Relaxed structures: YGa2

Biaxial strain was applied to YGa2 in the (0001) plane. Positive strain is tensile. The atoms and the rest of the lattice relaxed, so that the only stress is the imposed one.

YGa2 (P6/mmm), relaxed in AM05 (VASP):
{"group": "P6/mmm", "cell": {"a": 4.162, "c": 4.035}, "sites": [["Ga", "2d", "1/3", "2/3", 0.5], ["Y", "1a", 0, 0, 0]]}

YGa2 (P6/mmm), +1.2% biaxial strain in the (0001) plane, relaxed in PBEsol (our DFT code):
{"group": "P6/mmm", "cell": {"a": 4.21, "c": 3.998}, "sites": [["Ga", "2d", "1/3", "2/3", 0.5], ["Y", "1a", 0, 0, 0]]}

YGa2 (P6/mmm), +1.2% biaxial strain in the (0001) plane, relaxed in AM05 (VASP):
{"group": "P6/mmm", "cell": {"a": 4.212, "c": 3.967}, "sites": [["Ga", "2d", "1/3", "2/3", 0.5], ["Y", "1a", 0, 0, 0]]}

YGa2 (P6/mmm), +2.4% biaxial strain in the (0001) plane, relaxed in PBEsol (our DFT code):
{"group": "P6/mmm", "cell": {"a": 4.26, "c": 3.812}, "sites": [["Ga", "2d", "1/3", "2/3", 0.5], ["Y", "1a", 0, 0, 0]]}

YGa2 (P6/mmm), +2.4% biaxial strain in the (0001) plane, relaxed in AM05 (VASP):
{"group": "P6/mmm", "cell": {"a": 4.262, "c": 3.782}, "sites": [["Ga", "2d", "1/3", "2/3", 0.5], ["Y", "1a", 0, 0, 0]]}

YGa2 (P6/mmm), +3.6% biaxial strain in the (0001) plane, relaxed in PBEsol (our DFT code):
{"group": "P6/mmm", "cell": {"a": 4.31, "c": 3.738}, "sites": [["Ga", "2d", "1/3", "2/3", 0.5], ["Y", "1a", 0, 0, 0]]}

YGa2 (P6/mmm), +3.6% biaxial strain in the (0001) plane, relaxed in AM05 (VASP):
{"group": "P6/mmm", "cell": {"a": 4.312, "c": 3.707}, "sites": [["Ga", "2d", "1/3", "2/3", 0.5], ["Y", "1a", 0, 0, 0]]}

YGa2 (P6/mmm), +3.6% biaxial strain in the (0001) plane, other dimensions held, relaxed in PBEsol (our DFT code):
{"group": "P6/mmm", "cell": {"a": 4.31, "c": 4.046}, "sites": [["Ga", "2d", "1/3", "2/3", 0.5], ["Y", "1a", 0, 0, 0]]}

YGa2 (P6/mmm), +3.6% biaxial strain in the (0001) plane, other dimensions held, relaxed in AM05 (VASP):
{"group": "P6/mmm", "cell": {"a": 4.312, "c": 4.035}, "sites": [["Ga", "2d", "1/3", "2/3", 0.5], ["Y", "1a", 0, 0, 0]]}
